Relaxed structures: In4BiTe3

One point defect at a time was put into In4BiTe3: In vacancy (next to 1 Bi and 5 Te); Te vacancy (site 2 of 2); Te-on-Bi antisite. The perfect cell has 32 atoms. Its lattice was held, and the atoms relaxed.

A neutral In vacancy (next to 1 Bi and 5 Te) in In4BiTe3 (I4/mmm), 32-atom cell, relaxed in r2SCAN:
{"group": "I4mm", "cell": {"a": 8.813, "c": 24.935}, "sites": [["Bi", "2a", 0, 0, 0.0036], ["Bi", "2a", 0, 0, 0.4994], ["Bi", "4b", 0, 0.5, 0.2492], ["In", "2a", 0, 0, 0.3726], ["In", "2a", 0, 0, 0.6258], ["In", "2a", 0, 0, 0.8832], ["In", "4b", 0, 0.5, 0.1242], ["In", "4b", 0, 0.5, 0.3745], ["In", "8c", 0.2489, 0.2489, 0.2482], ["In", "8c", 0.2496, 0.2496, 0.0005], ["Te", "2a", 0, 0, 0.253], ["Te", "2a", 0, 0, 0.7507], ["Te", "4b", 0, 0.5, 0.0002], ["Te", "8c", 0.2447, 0.2447, 0.6243], ["Te", "8c", 0.2493, 0.2493, 0.8744]]}

A neutral In vacancy (next to 1 Bi and 5 Te) in In4BiTe3 (I4/mmm), 32-atom cell, relaxed in PBEsol:
{"group": "I4mm", "cell": {"a": 8.717, "c": 24.672}, "sites": [["Bi", "2a", 0, 0, 0.0084], ["Bi", "2a", 0, 0, 0.5], ["Bi", "4b", 0, 0.5, 0.249], ["In", "2a", 0, 0, 0.3729], ["In", "2a", 0, 0, 0.6274], ["In", "2a", 0, 0, 0.8863], ["In", "4b", 0, 0.5, 0.1235], ["In", "4b", 0, 0.5, 0.3747], ["In", "8c", 0.2492, 0.2492, 0.2477], ["In", "8c", 0.2496, 0.2496, 0.9996], ["Te", "2a", 0, 0, 0.2527], ["Te", "2a", 0, 0, 0.7514], ["Te", "4b", 0, 0.5, 0.4998], ["Te", "8c", 0.2461, 0.2461, 0.624], ["Te", "8c", 0.2492, 0.2492, 0.874]]}

A neutral Te vacancy (site 2 of 2) in In4BiTe3 (I4/mmm), 32-atom cell, relaxed in r2SCAN:
{"group": "I-42m", "cell": {"a": 8.813, "c": 24.935}, "sites": [["Bi", "8i", 0.2485, 0.2485, 0.3748], ["In", "4e", 0, 0, 0.1249], ["In", "4e", 0, 0, 0.3724], ["In", "8h", 0, 0.5, 0.1247], ["In", "8i", 0.2466, 0.2466, 0.001], ["In", "8i", 0.2491, 0.2491, 0.2502], ["Te", "2a", 0, 0, 0], ["Te", "4c", 0, 0.5, 0], ["Te", "4d", 0, 0.5, 0.25], ["Te", "4e", 0, 0, 0.2521], ["Te", "8i", 0.2493, 0.2493, 0.1262]]}

A neutral Te vacancy (site 2 of 2) in In4BiTe3 (I4/mmm), 32-atom cell, relaxed in PBEsol:
{"group": "I-42m", "cell": {"a": 8.717, "c": 24.672}, "sites": [["Bi", "8i", 0.2489, 0.2489, 0.3749], ["In", "4e", 0, 0, 0.1251], ["In", "4e", 0, 0, 0.3741], ["In", "8h", 0, 0.5, 0.1247], ["In", "8i", 0.248, 0.248, 0.0012], ["In", "8i", 0.2493, 0.2493, 0.2499], ["Te", "2a", 0, 0, 0], ["Te", "4c", 0, 0.5, 0], ["Te", "4d", 0, 0.5, 0.25], ["Te", "4e", 0, 0, 0.2525], ["Te", "8i", 0.2493, 0.2493, 0.126]]}

A neutral Te-on-Bi antisite in In4BiTe3 (I4/mmm), 32-atom cell, relaxed in r2SCAN:
{"group": "I4/mmm", "cell": {"a": 8.813, "c": 24.935}, "sites": [["Bi", "2b", 0, 0, 0.5], ["Bi", "4d", 0, 0.5, 0.25], ["In", "4e", 0, 0, 0.1263], ["In", "4e", 0, 0, 0.3759], ["In", "8f", 0.25, 0.25, 0.25], ["In", "8g", 0, 0.5, 0.1249], ["In", "8h", 0.2486, 0.2486, 0.5], ["Te", "2a", 0, 0, 0], ["Te", "4c", 0, 0.5, 0], ["Te", "4e", 0, 0, 0.2528], ["Te", "16m", 0.248, 0.248, 0.1243]]}

A neutral Te-on-Bi antisite in In4BiTe3 (I4/mmm), 32-atom cell, relaxed in PBEsol:
{"group": "I4/mmm", "cell": {"a": 8.717, "c": 24.672}, "sites": [["Bi", "2b", 0, 0, 0.5], ["Bi", "4d", 0, 0.5, 0.25], ["In", "4e", 0, 0, 0.1265], ["In", "4e", 0, 0, 0.3756], ["In", "8f", 0.25, 0.25, 0.25], ["In", "8g", 0, 0.5, 0.1246], ["In", "8h", 0.2491, 0.2491, 0.5], ["Te", "2a", 0, 0, 0], ["Te", "4c", 0, 0.5, 0], ["Te", "4e", 0, 0, 0.2526], ["Te", "16m", 0.2482, 0.2482, 0.1244]]}
